Relaxed structures from a DFT study of P on Ga's site in Ga2O3 (C2/m); tetrahedral Ga site

They can include metastable forms, forms that only their symmetry keeps from distorting, and reference structures, such as a clean host or a free molecule. Many lattices were held, and may come from another functional.

A supercell with the defect (35 Ga, 54 O and 1 P atoms, charge +2), relaxed in r2SCAN:
90
Lattice="0 9.1397 0 7.5287 4.5699 -5.651 -10.8849 0 -5.6579" pbc="T T T"
O -3.483 5.861 -9.861
O -3.6 9.14 -9.944
O -3.484 12.419 -9.861
P -2.638 4.569 -9.603
Ga -2.608 7.603 -9.638
Ga -2.608 10.677 -9.639
O -5.898 4.572 -9.102
O 0.237 6.105 -9.092
O -5.812 7.591 -9.103
O 0.186 9.141 -9.095
O -5.812 10.692 -9.103
O 0.239 12.175 -9.092
O -2.222 4.57 -8.115
O -2.217 7.604 -7.861
O -2.217 10.676 -7.861
Ga -5.466 4.571 -7.311
Ga 0.704 6.102 -7.313
Ga -5.458 7.621 -7.293
Ga 0.683 9.141 -7.316
Ga -5.457 10.661 -7.293
Ga 0.705 12.179 -7.312
O -4.454 3.054 -7.042
O 1.689 4.571 -7.035
O -4.454 6.089 -7.043
O 1.691 7.628 -7.018
O -4.463 9.141 -7.009
O 1.692 10.654 -7.016
Ga -8.678 1.597 -6.772
Ga -8.679 7.547 -6.769
Ga -8.685 4.571 -6.723
Ga 3.593 4.57 -6.722
Ga 3.601 7.623 -6.695
Ga -2.553 9.141 -6.694
Ga 3.602 10.657 -6.695
Ga -2.572 2.993 -6.648
Ga -2.573 6.149 -6.648
O -0.681 3.066 -6.05
O -6.844 1.477 -6.007
O -6.803 4.57 -6.007
O 5.501 4.571 -5.982
O -0.681 6.077 -6.05
O 5.523 7.588 -5.98
O -6.844 7.665 -6.007
O -0.665 9.141 -6.011
O 5.523 10.694 -5.979
O -2.728 4.571 -5.383
O -8.852 3.03 -5.324
O -8.851 6.111 -5.324
O 3.415 6.095 -5.302
O -2.714 7.625 -5.289
O 3.461 9.141 -5.262
O -2.714 10.657 -5.289
O 3.415 12.188 -5.302
O -9.011 9.137 -4.982
Ga -6.951 3.052 -4.596
Ga -0.823 4.572 -4.635
Ga -6.951 6.089 -4.596
Ga 5.254 6.075 -4.618
Ga -0.823 7.63 -4.598
Ga -6.919 9.14 -4.554
Ga 5.363 9.141 -4.603
Ga -0.823 10.653 -4.598
Ga 5.254 12.208 -4.617
O -5.036 3.049 -4.29
O 1.073 4.572 -4.304
O -5.035 6.09 -4.291
O 1.085 7.623 -4.26
O -5.025 9.14 -4.264
O 1.085 10.66 -4.26
Ga -4.042 1.528 -3.965
Ga 2.064 3.056 -4.015
Ga -4.037 4.57 -3.991
Ga 2.064 6.087 -4.014
Ga -4.042 7.612 -3.965
Ga 2.089 9.141 -3.978
O -1.188 3.052 -3.468
O -1.188 6.091 -3.468
O -1.172 9.142 -3.427
O -3.555 1.531 -2.196
O 2.591 3.073 -2.249
O -3.546 4.57 -2.207
O 2.59 6.07 -2.247
O -3.555 7.609 -2.196
O 2.509 9.141 -2.153
Ga -0.712 3.051 -1.691
Ga -0.712 6.092 -1.691
Ga -0.687 9.142 -1.656
O 0.294 4.572 -1.404
O 0.296 1.536 -1.331
O 0.295 7.608 -1.332

A supercell with the defect (63 Ga, 96 O and 1 P atoms, charge +2), relaxed in r2SCAN:
160
Lattice="0 -12.1863 0 10.8849 0 5.6579 -2.7817 -6.0931 11.3065" pbc="T T T"
O -0.263 -7.659 1.367
O -0.262 -4.527 1.367
O -0.123 -10.901 1.456
O -0.123 -1.286 1.456
P 0.726 -12.186 1.709
Ga 0.754 -9.163 1.678
Ga 0.696 -6.093 1.658
Ga 0.754 -3.023 1.678
O 3.597 -10.655 2.216
O 3.555 -7.619 2.213
O 3.554 -4.569 2.212
O 3.596 -1.533 2.216
O 1.156 -12.186 3.191
O 1.155 -6.093 3.44
O 1.159 -9.153 3.451
O 1.159 -3.034 3.451
Ga 4.057 -10.653 3.994
Ga 4.04 -7.61 3.992
Ga 4.039 -4.578 3.992
Ga 4.057 -1.534 3.994
O 5.036 -12.187 4.273
O 5.041 -9.128 4.287
O 5.047 -6.093 4.286
O 5.041 -3.059 4.287
Ga 6.935 -12.187 4.587
Ga 6.949 -9.133 4.611
Ga 0.81 -7.602 4.611
Ga 6.964 -6.093 4.615
Ga 0.81 -4.585 4.611
Ga 6.948 -3.054 4.61
Ga 0.796 -13.764 4.658
Ga 0.796 -10.609 4.658
O 2.678 -13.687 5.26
O 8.851 -12.187 5.321
O 2.678 -10.686 5.26
O 8.869 -9.184 5.324
O 2.693 -7.617 5.301
O 8.863 -6.093 5.307
O 2.693 -4.569 5.301
O 8.868 -3.003 5.324
O 0.633 -12.187 5.921
O 6.755 -10.666 6.012
O 0.642 -9.134 6.014
O 6.808 -7.628 6.029
O 0.638 -6.093 6.027
O 6.808 -4.558 6.029
O 0.642 -3.053 6.014
O 6.755 -1.521 6.012
Ga 2.542 -12.186 6.68
Ga 8.598 -10.687 6.682
Ga 2.529 -9.121 6.72
Ga 8.701 -7.623 6.705
Ga 2.533 -6.094 6.713
Ga 8.702 -4.563 6.705
Ga 2.529 -3.065 6.72
Ga 8.597 -1.501 6.682
O -1.686 -13.705 6.994
O 4.436 -12.186 7.017
O -1.686 -10.669 6.994
O 4.433 -9.131 7.027
O 4.445 -6.093 7.034
O 4.433 -3.055 7.027
O -1.687 -7.613 7.067
O -1.687 -4.575 7.068
Ga -0.708 -15.227 7.31
Ga 5.414 -13.712 7.327
Ga -0.692 -12.187 7.292
Ga 5.414 -10.66 7.327
Ga -0.707 -9.147 7.309
Ga 5.445 -7.615 7.321
Ga 5.445 -4.572 7.321
Ga -0.687 -6.094 7.35
O 2.17 -13.705 7.84
O 2.169 -10.668 7.84
O 8.335 -12.187 7.86
O 8.425 -9.184 7.854
O 2.149 -7.606 7.881
O 8.377 -6.093 7.865
O 2.149 -4.58 7.88
O 8.425 -3.003 7.854
O -0.205 -15.201 9.078
O 5.909 -13.713 9.095
O -0.206 -12.187 9.067
O 5.909 -10.659 9.095
O -0.205 -9.173 9.078
O 5.928 -7.62 9.097
O 5.928 -4.566 9.096
O -0.299 -6.094 9.178
Ga 2.639 -13.71 9.627
Ga 2.639 -10.662 9.627
Ga 8.779 -12.186 9.65
Ga 8.8 -9.147 9.656
Ga 2.636 -7.606 9.658
Ga 8.797 -6.093 9.656
Ga 2.636 -4.581 9.658
Ga 8.8 -3.039 9.656
O 3.627 -15.24 9.93
O 9.813 -13.694 9.898
O 3.634 -12.186 9.918
O 9.813 -10.679 9.897
O 3.627 -9.133 9.93
O 9.788 -7.622 9.949
O 3.645 -6.093 9.944
O 9.788 -4.564 9.949
Ga -0.576 -16.681 10.211
Ga -0.576 -13.686 10.248
Ga -0.575 -10.689 10.247
Ga -0.576 -7.694 10.211
Ga 5.551 -15.234 10.261
Ga 5.546 -12.186 10.258
Ga 5.551 -9.138 10.261
Ga 5.565 -6.093 10.257
O 7.445 -12.186 10.942
O 1.26 -16.812 10.964
O 7.458 -15.227 10.95
O 1.306 -13.719 10.951
O 1.306 -10.654 10.95
O 7.458 -9.146 10.95
O 1.26 -7.562 10.964
O 7.458 -6.093 10.962
O -0.747 -12.187 11.65
O -0.744 -15.256 11.651
O 5.388 -13.712 11.661
O 5.388 -10.661 11.661
O -0.744 -9.118 11.651
O 5.403 -7.619 11.662
O 5.403 -4.568 11.662
O -0.905 -6.093 11.983
Ga 7.275 -13.711 12.349
Ga 7.275 -10.664 12.349
Ga 1.161 -15.227 12.363
Ga 1.149 -12.188 12.361
Ga 1.16 -9.147 12.363
Ga 7.287 -7.614 12.355
Ga 1.2 -6.094 12.408
Ga 7.287 -4.574 12.355
O 3.066 -15.235 12.686
O 3.056 -12.186 12.698
O 3.065 -9.138 12.686
O 3.092 -6.093 12.698
Ga 4.079 -16.748 12.982
Ga 4.06 -13.707 12.982
Ga 4.06 -10.665 12.982
Ga 4.08 -7.625 12.981
O 6.937 -15.237 13.516
O 6.928 -12.187 13.506
O 6.937 -9.137 13.516
O 6.938 -6.094 13.534
O 4.535 -16.751 14.765
O 4.545 -13.712 14.763
O 4.544 -10.661 14.763
O 4.535 -7.622 14.765
Ga 7.398 -15.231 15.29
Ga 7.399 -12.187 15.281
Ga 7.398 -9.144 15.29
Ga 7.419 -6.095 15.304
O 8.401 -13.71 15.572
O 8.401 -10.665 15.572
O 8.395 -16.75 15.656
O 8.395 -7.626 15.656

A supercell with the defect (35 Ga, 54 O and 1 P atoms, charge +2), relaxed in HSE06:
90
Lattice="0 9.1259 0 7.529 4.563 -5.6313 -10.8985 0 -5.6559" pbc="T T T"
O -3.609 9.124 -9.927
O -3.486 5.848 -9.842
O -3.487 12.4 -9.842
P -2.647 4.561 -9.583
Ga -2.622 7.591 -9.621
Ga -2.622 10.658 -9.621
O -5.897 4.563 -9.085
O 0.249 6.094 -9.073
O -5.81 7.575 -9.089
O 0.198 9.125 -9.072
O -5.81 10.676 -9.089
O 0.251 12.156 -9.072
O -2.237 4.562 -8.098
O -2.241 7.592 -7.848
O -2.242 10.658 -7.848
Ga -5.466 4.563 -7.299
Ga 0.696 6.091 -7.294
Ga -5.459 7.607 -7.283
Ga 0.679 9.125 -7.295
Ga -5.459 10.644 -7.283
Ga 0.697 12.16 -7.294
O -4.464 3.047 -7.026
O 1.674 4.563 -7.016
O -4.464 6.079 -7.027
O 1.677 7.613 -6.997
O -4.475 9.126 -6.997
O 1.677 10.637 -6.997
Ga -8.691 1.595 -6.77
Ga -8.692 7.532 -6.768
Ga -8.7 4.563 -6.72
Ga 3.578 4.562 -6.711
Ga 3.589 7.612 -6.683
Ga -2.562 9.125 -6.684
Ga 3.59 10.638 -6.683
Ga -2.581 2.984 -6.632
Ga -2.582 6.141 -6.632
O -6.855 1.474 -6.015
O -0.691 3.059 -6.043
O -6.815 4.562 -6.013
O 5.491 4.562 -5.97
O -0.691 6.066 -6.043
O 5.513 7.574 -5.971
O -6.855 7.652 -6.014
O -0.676 9.126 -6.003
O 5.513 10.677 -5.971
O -2.736 4.562 -5.365
O -8.861 3.024 -5.313
O -8.861 6.1 -5.312
O 3.405 6.083 -5.28
O -2.721 7.611 -5.269
O -2.721 10.64 -5.269
O 3.405 12.167 -5.28
O 3.456 9.125 -5.24
O -9.017 9.121 -4.971
Ga -6.96 3.046 -4.591
Ga -0.829 4.563 -4.621
Ga -6.96 6.078 -4.591
Ga 5.235 6.063 -4.602
Ga -0.829 7.618 -4.581
Ga -6.923 9.125 -4.551
Ga 5.363 9.125 -4.59
Ga -0.829 10.633 -4.581
Ga 5.236 12.188 -4.602
O -5.043 3.043 -4.291
O 1.067 4.562 -4.297
O -5.043 6.08 -4.292
O 1.081 7.61 -4.254
O -5.031 9.125 -4.265
O 1.081 10.64 -4.254
Ga -4.06 1.524 -3.965
Ga 2.046 3.049 -4.008
Ga -4.057 4.562 -3.992
Ga 2.046 6.076 -4.007
Ga -4.06 7.599 -3.965
Ga 2.077 9.125 -3.971
O -1.174 3.045 -3.454
O -1.175 6.081 -3.454
O -1.159 9.126 -3.41
O -3.587 1.528 -2.199
O 2.566 3.067 -2.246
O -3.577 4.562 -2.212
O 2.566 6.059 -2.245
O -3.587 7.596 -2.199
O 2.489 9.126 -2.15
Ga -0.707 3.044 -1.681
Ga -0.708 6.082 -1.681
Ga -0.681 9.126 -1.642
O 0.289 4.563 -1.394
O 0.293 1.532 -1.324
O 0.293 7.594 -1.324

A supercell with the defect (35 Ga, 54 O and 1 P atoms, charge +2), relaxed in PBEsol:
90
Lattice="0 9.148 0 7.5225 4.574 -5.6366 -10.8866 0 -5.6577" pbc="T T T"
O -3.607 9.146 -9.93
O -3.497 5.87 -9.848
O -3.498 12.421 -9.849
P -2.645 4.571 -9.591
Ga -2.616 7.61 -9.623
Ga -2.616 10.682 -9.624
O -5.915 4.575 -9.092
O 0.22 6.108 -9.079
O -5.826 7.597 -9.095
O 0.168 9.148 -9.081
O -5.825 10.7 -9.095
O 0.224 12.186 -9.078
O -2.219 4.572 -8.095
O -2.216 7.609 -7.85
O -2.216 10.684 -7.85
Ga -5.468 4.574 -7.305
Ga 0.697 6.106 -7.302
Ga -5.459 7.627 -7.288
Ga 0.677 9.148 -7.306
Ga -5.458 10.67 -7.288
Ga 0.699 12.188 -7.301
O -4.459 3.055 -7.036
O 1.679 4.574 -7.025
O -4.46 6.093 -7.037
O 1.681 7.633 -7.008
O -4.47 9.148 -7.003
O 1.682 10.662 -7.006
Ga -8.681 1.594 -6.772
Ga -8.682 7.553 -6.77
Ga -8.69 4.574 -6.724
Ga 3.583 4.573 -6.714
Ga 3.592 7.629 -6.687
Ga -2.559 9.147 -6.689
Ga 3.593 10.664 -6.687
Ga -2.578 2.994 -6.64
Ga -2.579 6.152 -6.64
O -6.846 1.477 -6.004
O -0.686 3.066 -6.039
O -6.807 4.572 -6.003
O 5.492 4.573 -5.97
O -0.686 6.08 -6.039
O 5.514 7.594 -5.967
O -6.846 7.67 -6.003
O -0.671 9.147 -6.001
O 5.514 10.7 -5.967
O -2.735 4.573 -5.376
O -8.856 3.031 -5.324
O -8.855 6.116 -5.324
O 3.403 6.099 -5.294
O -2.721 7.63 -5.282
O 3.452 9.147 -5.254
O -2.72 10.665 -5.282
O 3.404 12.197 -5.294
O -9.007 9.143 -4.998
Ga -6.955 3.052 -4.592
Ga -0.829 4.574 -4.623
Ga -6.955 6.094 -4.592
Ga 5.24 6.079 -4.604
Ga -0.829 7.635 -4.587
Ga -6.918 9.147 -4.551
Ga 5.356 9.148 -4.592
Ga -0.829 10.662 -4.587
Ga 5.241 12.218 -4.604
O -5.039 3.049 -4.287
O 1.067 4.573 -4.293
O -5.039 6.094 -4.288
O 1.08 7.627 -4.251
O -5.027 9.146 -4.261
O 1.08 10.667 -4.25
Ga -4.049 1.528 -3.961
Ga 2.054 3.057 -4.005
Ga -4.047 4.572 -3.987
Ga 2.054 6.09 -4.005
Ga -4.05 7.617 -3.961
Ga 2.079 9.147 -3.972
O -1.2 3.054 -3.461
O -1.2 6.096 -3.462
O -1.183 9.149 -3.421
O -3.552 1.531 -2.196
O 2.595 3.073 -2.244
O -3.543 4.572 -2.209
O 2.595 6.074 -2.243
O -3.552 7.613 -2.197
O 2.513 9.148 -2.151
Ga -0.71 3.052 -1.688
Ga -0.711 6.097 -1.688
Ga -0.685 9.148 -1.654
O 0.291 4.575 -1.403
O 0.293 1.535 -1.328
O 0.292 7.614 -1.329
